Relaxed structures: Si

One point defect at a time was put into pure Si: Si vacancy; Si interstitial; Li interstitial. The perfect cell has 54 atoms. Its lattice was held, and the atoms relaxed.

A neutral Si vacancy in Si (Fd-3m), 54-atom cell, spin-polarized, relaxed in PBEsol (Quantum ESPRESSO):
{"group": "F-43m", "cell": {"a": 16.297}, "sites": [["Si", "4b", 0, 0, 0.5], ["Si", "16e", 0.0833, 0.4167, 0.0833], ["Si", "16e", 0.0834, 0.0834, 0.0834], ["Si", "16e", 0.1668, 0.1668, 0.1668], ["Si", "16e", 0.1728, 0.1728, 0.8272], ["Si", "24f", 0, 0, 0.1665], ["Si", "24g", 0.083, 0.25, 0.25], ["Si", "48h", 0.0003, 0.1666, 0.6666], ["Si", "48h", 0.0854, 0.0854, 0.7503]]}

A neutral Si interstitial in Si (Fd-3m), 54-atom cell, relaxed in PBEsol (Quantum ESPRESSO):
{"group": "F-43m", "cell": {"a": 16.297}, "sites": [["Si", "4a", 0, 0, 0], ["Si", "4b", 0, 0, 0.5], ["Si", "4c", 0.25, 0.25, 0.25], ["Si", "16e", 0.0832, 0.0832, 0.5832], ["Si", "16e", 0.0873, 0.0873, 0.9127], ["Si", "16e", 0.1669, 0.1669, 0.1669], ["Si", "16e", 0.1701, 0.1701, 0.8299], ["Si", "24f", 0, 0, 0.1688], ["Si", "24g", 0.0818, 0.25, 0.75], ["Si", "48h", 0.0003, 0.1664, 0.6664], ["Si", "48h", 0.084, 0.084, 0.2503]]}

A neutral Li interstitial in Si (Fd-3m), 54-atom cell, relaxed in PBEsol (Quantum ESPRESSO):
{"group": "F-43m", "cell": {"a": 16.297}, "sites": [["Li", "4a", 0, 0, 0], ["Si", "4b", 0, 0, 0.5], ["Si", "4c", 0.25, 0.25, 0.25], ["Si", "16e", 0.0832, 0.0832, 0.5832], ["Si", "16e", 0.0862, 0.0862, 0.9138], ["Si", "16e", 0.1668, 0.1668, 0.1668], ["Si", "16e", 0.1687, 0.1687, 0.8313], ["Si", "24f", 0, 0, 0.1676], ["Si", "24g", 0.0822, 0.25, 0.75], ["Si", "48h", 0, 0.1664, 0.3336], ["Si", "48h", 0.0837, 0.0837, 0.2501]]}
